Monoclinic Pb3MnNb2O9 from first principles

The starting structure is that of MgPb3Nb2O9 (Cm), with Mg replaced by Mn.

VASP relaxed the atoms and the lattice in PBE+U, with PBE PAW potentials (O, Mn_pv, Nb_pv, Pb_d), a 520 eV cutoff, Gaussian smearing of 0.05 eV, U = 3.9 eV on Mn d and 4×4×5 k-points along the computed cell's own vectors. r2SCAN was run once at that geometry, with no U, from the same starting spins. The spins are collinear and spin–orbit coupling is left out, so no moment has an orbital part. An atom's moment is the part within a sphere round it, so the atoms' moments needn't add up to the cell's. In a test, such moments on V to Ni lay typically 0.2 to 0.4 μB from measured ordered moments.

Computing times, on virtual CPUs of a shared server
Method | k-points | Work | Runs | Total CPU time
PBE+U (VASP) | 4×4×5 | 1 cell of 15 atoms, relaxed | 3 | 58 min
r2SCAN (VASP) | 4×4×5 | 1 cell of 15 atoms, fixed geometry | 1 | 56 min
A total includes any relaxation, mostly from another method's geometry, and further runs for band edges, spin states, other properties or references, whose cells and meshes can differ.

The PBE+U formation energy is against the pure elements, each relaxed by the same method but with no U on Mn. It includes the fitted corrections of Wang et al. (2021) that the Materials Project uses: −0.687 eV for each O and −1.668 eV for each Mn. In a test on known compounds, such values lay typically 0.05 eV per atom from measured enthalpies, and over 0.18 in one case of ten. It doesn't show whether the crystal is stable against other compounds.

Property | Method and value
Net spin moment of the 15-atom cell | PBE+U gives 5.00 μB, r2SCAN gives 5.00 μB
Formation energy | PBE+U gives −2.322 eV/atom
Volume | PBE+U gives 14.80 Å³ per atom

In PBE+U the state given has parallel spins, and a gap at the computed k-points. Its spins started with sizes of 5 μB on Mn and 0.6 μB on Nb. The crystal was relaxed from a start with parallel spins. No other order was tried, so the true one is left open. The relaxation kept the symmetry of the atoms and their starting spins. Any distortions of under 0.02 Å were then averaged out.

The crystal is monoclinic (Cm). Its 15-atom cell in POSCAR format:
Pb3MnNb2O9
1.0
2.8788 -8.7007 -0.0003
2.8788 8.7007 -0.0003
-0.0404 0 4.4316
O Mn Nb Pb
9 1 2 3
Direct
0.6495 0.8441 0.5203
0.3145 0.1403 0.5461
0.0401 0.5243 0.5378
0.1403 0.3145 0.5461
0.5243 0.0401 0.5378
0.8441 0.6495 0.5203
0.8369 0.1757 0.031
0.1757 0.8369 0.031
0.4651 0.4651 0.9848
0.5155 0.5155 0.4532
0.1693 0.8279 0.4469
0.8279 0.1693 0.4469
0.3549 0.6472 0.9021
0.6472 0.3549 0.9021
0.0598 0.0598 0.895

Spin moments in μB, in the same order of atoms:
PBE+U: 0.01 0.01 0.00 0.01 0.00 0.01 0.00 0.00 0.04 4.60 0.04 0.04 0.00 0.00 0.00
r2SCAN: 0.02 0.02 0.00 0.02 0.00 0.02 0.00 0.00 0.06 4.51 0.05 0.05 0.00 0.00 0.00